Computed properties of Pb4S2SeTe (I-42m)

This crystal was built from Cd4S2SeTe (I-42m) by replacing Cd by Pb.

Structure relaxed by r2SCAN in our DFT code. Relaxed separately: the hybrid HSE06 (VASP) and PBEsol (our DFT code).

Computing times, on virtual CPUs of a shared AMD EPYC server
Method | k-points | One run
r2SCAN (our DFT code) | 6×6×6 | 2 min on 1 CPU
r2SCAN (VASP) | 6×6×6 | not given
PBEsol (our DFT code) | 6×6×6 | 75 s on 1 CPU
M06-SX (VASP) | 3×3×3 | not given
HSE06 (VASP) | 3×3×3 | not given
One run is the wall time to compute the 8-atom cell from scratch, at fixed geometry with those k-points, plus any analysis of its bands, orbitals and charges, which differs between methods. Semilocal runs correct the energies, forces and stresses of M06-SX (VASP) and HSE06 (VASP) for a coarse k-mesh, and a single run's time leaves them out.

A machine-learned potential finds that this structure, once disturbed, distorts and gains at least 148 meV per atom. Spin-orbit coupling is left out of the properties listed below, though the crystal holds Pb and Te. The formation energy's elemental references include the S8 molecule. The HSE06 k-mesh is coarse, which can put its gap about 0.1 eV off.

The crystal is tetragonal (I-42m). Its primitive cell in JSON:
{"lattice_angstrom": [[-3.4427, 3.4427, 6.6792], [3.4427, -3.4427, 6.6792], [3.4427, 3.4427, -6.6792]], "species": ["S", "S", "Se", "Pb", "Pb", "Pb", "Pb", "Te"], "fractional": [[0.25, 0.75, 0.5], [0.75, 0.25, 0.5], [0.5, 0.5, 0.0], [0.1244, 0.5993, 0.0], [0.4007, 0.4007, 0.5251], [0.5993, 0.1244, 0.0], [0.8756, 0.8756, 0.4749], [0.0, 0.0, 0.0]]}

Property | Method and value
Band gap (eV) | r2SCAN gives 0.42, HSE06 gives 0.77, PBEsol gives 0.12
Formation energy (eV/atom) | r2SCAN gives −0.395, HSE06 gives −0.326, PBEsol gives −0.241
Volume per atom (Å³) | r2SCAN gives 39.58, HSE06 gives 39.72, PBEsol gives 38.48
Harmonic-mean electron mass (m_e) | r2SCAN gives 0.405

In r2SCAN the gap is indirect; the conduction edge is mainly Pb p. Local-orbital LDA in the program CP2K has no result, as its cell changes shape by over a third as it relaxes. r2SCAN+rVV10 in our DFT code has no result, as its relaxation didn't settle in 14 steps.

The polar vibrations of monochalcogenides of Ge, Sn or Pb are sensitive to the pseudopotential, the basis and, with a narrow gap or none, the k-mesh. Under one functional, two programs can differ on them by tens of cm⁻¹, and even on whether the cell is stable, so a difference between methods needn't come from the functional. At 0 K, r2SCAN finds it unstable, with imaginary vibration at the zone centre (down to 29i cm⁻¹).